Crystal record: TaCoNiTi (F-43m)

This crystal was modelled from TaCoNiAl (F-43m) by replacing Al by Ti.

Method
Our DFT code relaxed the cell in r2SCAN, with our DFT code's soft PAW datasets, plane waves to 500 eV, Gaussian smearing of 0.1 eV. That geometry also served for r2SCAN+SOC (VASP). A copy was also relaxed with PBEsol (our DFT code).

Computing times, on virtual CPUs of a shared AMD EPYC server
Method | k-points | One run
r2SCAN (our DFT code) | 11×11×11 | 48 s on 1 CPU
PBEsol (our DFT code) | 11×11×11 | 39 s on 1 CPU
r2SCAN+SOC (VASP) | 11×11×11 | not given
v2-sregTM (VASP) | 11×11×11 | not given
MS2 (GPAW) | 11×11×11 | not given
One run is the wall time to compute the 4-atom cell from scratch, at fixed geometry with those k-points, plus any analysis of its bands, orbitals and charges, which differs between methods.

A machine-learned potential finds that this structure, once disturbed, distorts and gains at least 83 meV per atom. r2SCAN tends to overstate a metal's moments. Bulk TaCoNiTi was computed with parallel spins. At its relaxed geometry under PBEsol, the lower of two antiparallel starts ends within 15 meV per magnetic atom, so the true order is left open. That test may not hold for r2SCAN, which finds much larger moments.

Structure
The crystal is cubic (F-43m). Its primitive cell in POSCAR format:
TaCoNiTi
1.0
0 3.0396 3.0396
3.0396 0 3.0396
3.0396 3.0396 0
Ti Co Ni Ta
1 1 1 1
Direct
0.5 0.5 0.5
0.75 0.75 0.75
0.25 0.25 0.25
0 0 0

Stability
At 0 K, PBEsol finds no imaginary vibration at the zone centre, though the machine-learned potential PET-OMat-S finds it unstable, with imaginary vibration in a supercell of 32 atoms (down to 64i cm⁻¹).

Properties
Method | Formation energy (eV/atom) | Spin moment per atom (μB) | Volume per atom (Å³) | Bulk modulus (GPa)
r2SCAN | −0.223 | 0.87 | 14.04 | 186
PBEsol | −0.236 | 0.17 | 13.46 | 203
r2SCAN+SOC | n/a | 0.83 | n/a | n/a

It has no band gap in r2SCAN. The hybrid HSE06 in our DFT code has no result, as its electronic state failed the program's own checks. The hybrid HSE12s in our DFT code has no result, as its electronic state failed the program's own checks.